La2LuScO6 (P3m1)

This crystal was modelled from LaLuO3 (P3m1; itself made from La2O3 by substitution) by replacing 50% of the Lu by Sc in an ordered pattern. Its cell repeats the parent's along one axis only, so it is a superlattice, whose gap and energy can be far from those of a well-mixed alloy.

How was it computed?
PBEsol: plane-wave DFT (VASP), gave the structure
HSE03: hybrid DFT (our DFT code), at the PBEsol geometry

Computing times, on virtual CPUs of a shared Intel Xeon (Granite Rapids) server
Method | k-points | One run
PBEsol (VASP) | 8×8×2 | not given
r2SCAN (our DFT code) | 8×8×2 | 42 s on 1 CPU
HSE03 (our DFT code) | 5×5×1 | 93 s on 1 CPU
One run is the wall time to compute the 10-atom cell from scratch, at fixed geometry with those k-points, plus any analysis of its bands, orbitals and charges, which differs between methods.

A machine-learned potential finds that this structure, once disturbed, distorts and gains at least 27 meV per atom. The HSE03 k-mesh misses a band edge, which was reached by a step of 0.19 eV along the PBEsol bands. PBEsol (VASP): With the Lu_3 pseudopotential, Lu's bonds to O and F come out up to about 1% shorter than in all-electron runs with the same functional, and volumes up to 4% smaller.

Where are the atoms?
{"space_group": "P3m1 (No. 156)", "abc_angstrom": [3.707, 3.707, 11.615], "angles": [90, 90, 120], "sites": [["O", "1b", 0.3333, 0.6667, 0.1922], ["O", "1b", 0.3333, 0.6667, 0.6839], ["O", "1a", 0, 0, 0.3409], ["O", "1a", 0, 0, 0.8384], ["O", "1c", 0.6667, 0.3333, 0.0024], ["O", "1c", 0.6667, 0.3333, 0.4941], ["La", "1a", 0, 0, 0.1143], ["La", "1a", 0, 0, 0.6049], ["Sc", "1b", 0.3333, 0.6667, 0.3638], ["Lu", "1b", 0.3333, 0.6667, 0.8652]]}

What does the calculation predict?
Property | Method and value
Band gap (eV) | PBEsol gives 3.57, HSE03 gives 4.97
Formation energy (eV/atom) | PBEsol gives −3.512
Volume per atom (Å³) | PBEsol gives 13.82

In PBEsol the gap is indirect; the valence edge is mainly O p; the conduction edge is mainly Sc d.

What is known of its stability?
At 0 K, PBEsol finds no imaginary vibration at the zone centre, though PBEsol in our DFT code finds it unstable against strain.